Au3CdSn (P3m1)

This crystal was modelled from Au3CdPb (P3m1; itself made from Au3In2 by substitution) by replacing Pb by Sn.

GPAW relaxed the cell in PBEsol, with GPAW's PBE PAW data sets, plane waves to 550 eV, Gaussian smearing of 0.1 eV. A copy was also relaxed with the machine-learned potential SevenNet-0.

Computing times, on virtual CPUs of a shared server
Method | k-points | One run
PBEsol (GPAW) | 9×9×7 | 1.8 min on 2 CPUs
rSCAN (VASP) | 9×9×7 | not given
SevenNet-0 | n/a | under 1 s on 1 CPU
One run is the wall time to compute the 5-atom cell from scratch, at fixed geometry with those k-points, plus any analysis of its bands, orbitals and charges, which differs between methods.

A machine-learned potential finds that this structure, once disturbed, distorts and gains at least 7 meV per atom. The density of states is a broadened average over interpolated bands, and can be 20% or more from the value at the Fermi level itself. The k-mesh alone can make changes of about 3% in the density of states, so its trend here is hardly resolved.

The crystal is trigonal, P3m1 (No. 156), with a = 4.581 Å, c = 5.700 Å. Its sites are Cd 1a (0, 0, 0.677); Au 1a (0, 0, 0.187), 1c (2/3, 1/3, 0.817), 1b (1/3, 2/3, 0.985); Sn 1c (2/3, 1/3, 0.333).

At 0 K, local-orbital LDA in the program SIESTA finds no imaginary vibration at the zone centre, though SevenNet-0 finds it unstable against strain.

Property | Method and value
Formation energy (eV/atom) | PBEsol gives −0.145, SevenNet-0 gives −0.151
Volume per atom (Å³) | PBEsol gives 20.72, SevenNet-0 gives 22.30
Density of states at E_F (states/eV per atom) | PBEsol gives 0.29
Highest phonon at Γ (cm⁻¹) | SevenNet-0 gives 129

It has no band gap in PBEsol. Local-orbital LDA in the program SIESTA disagrees on the highest TO phonon at Γ, giving 177 cm⁻¹.